Relaxed structures: TiW3

In TiW3, every W atom was replaced by Nb or Mo. Each began in the structure of TiW3, and the atoms and the lattice relaxed within its symmetry.

TiW3 (P4/mmm), relaxed in PBEsol (our DFT code):
{"group": "P4/mmm", "cell": {"a": 3.132, "c": 6.34}, "sites": [["Ti", "1a", 0, 0, 0], ["W", "1b", 0, 0, 0.5], ["W", "2h", 0.5, 0.5, 0.2528]]}

TiW3 (P4/mmm), relaxed in LDA (VASP):
{"group": "P4/mmm", "cell": {"a": 3.117, "c": 6.289}, "sites": [["Ti", "1a", 0, 0, 0], ["W", "1b", 0, 0, 0.5], ["W", "2h", 0.5, 0.5, 0.2514]]}

TiNb3 (P4/mmm), relaxed in LDA (VASP):
{"group": "P4/mmm", "cell": {"a": 3.232, "c": 6.419}, "sites": [["Nb", "1b", 0, 0, 0.5], ["Nb", "2h", 0.5, 0.5, 0.2517], ["Ti", "1a", 0, 0, 0]]}

TiNb3 (P4/mmm), relaxed in r2SCAN (our DFT code):
{"group": "P4/mmm", "cell": {"a": 3.291, "c": 6.56}, "sites": [["Nb", "1b", 0, 0, 0.5], ["Nb", "2h", 0.5, 0.5, 0.2552], ["Ti", "1a", 0, 0, 0]]}

TiNb3 (P4/mmm), held on the lattice of TiW3, relaxed in PBEsol (our DFT code):
{"group": "P4/mmm", "cell": {"a": 3.132, "c": 6.34}, "sites": [["Nb", "1b", 0, 0, 0.5], ["Nb", "2h", 0.5, 0.5, 0.2498], ["Ti", "1a", 0, 0, 0]]}

TiNb3 (P4/mmm), held on the lattice of TiW3, relaxed in LDA (VASP):
{"group": "P4/mmm", "cell": {"a": 3.117, "c": 6.289}, "sites": [["Nb", "1b", 0, 0, 0.5], ["Nb", "2h", 0.5, 0.5, 0.2488], ["Ti", "1a", 0, 0, 0]]}

TiNb3 (P4/mmm), held on the lattice of TiW3, relaxed in r2SCAN (our DFT code):
{"group": "P4/mmm", "cell": {"a": 3.147, "c": 6.395}, "sites": [["Nb", "1b", 0, 0, 0.5], ["Nb", "2h", 0.5, 0.5, 0.251], ["Ti", "1a", 0, 0, 0]]}
